Orthorhombic In4PAs2Sb from first principles

In4PAs2Sb was built from Al4PAs2Sb (Pmm2; itself made from In2PAs by substitution) by replacing Al by In.

The geometry is from PBE (our DFT code, 420 eV cutoff) under symmetry constraints. Values from the machine-learned potential PET-OMAD-S follow a separate relaxation.

Computing times, on virtual CPUs of a shared Intel Xeon (Granite Rapids) server
Method | k-points | One run
PBE (our DFT code) | 6×3×4 | 86 s on 1 CPU
r2SCAN (VASP) | 6×3×4 | not given
PET-OMAD-S | n/a | under 1 s on 1 CPU
One run is the wall time to compute the 8-atom cell from scratch, at fixed geometry with those k-points, plus any analysis of its bands, orbitals and charges, which differs between methods.

The formation energy's elemental references include orthorhombic P.

data_In4PAs2Sb
_symmetry_space_group_name_H-M 'Pmm2'
_symmetry_Int_Tables_number 25
_cell_length_a 4.409
_cell_length_b 8.852
_cell_length_c 6.224
_cell_angle_alpha 90
_cell_angle_beta 90
_cell_angle_gamma 90
loop_
_atom_site_label
_atom_site_fract_x
_atom_site_fract_y
_atom_site_fract_z
In1 0 0.2316 0.2463
In2 0.5 0 0.7305
In3 0.5 0.5 0.7802
P1 0 0 0.4998
As1 0.5 0.2389 0.9993
Sb1 0 0.5 0.4983

Method | Formation energy (eV/atom) | Volume per atom (Å³) | Bulk modulus (GPa) | Highest TO phonon at Γ (cm⁻¹)
PBE | −0.192 | 30.37 | 47 | 288
PET-OMAD-S | −0.154 | 28.92 | 52 | 301

It has no band gap in PBE.

At 0 K, PBE finds no imaginary vibration at the zone centre.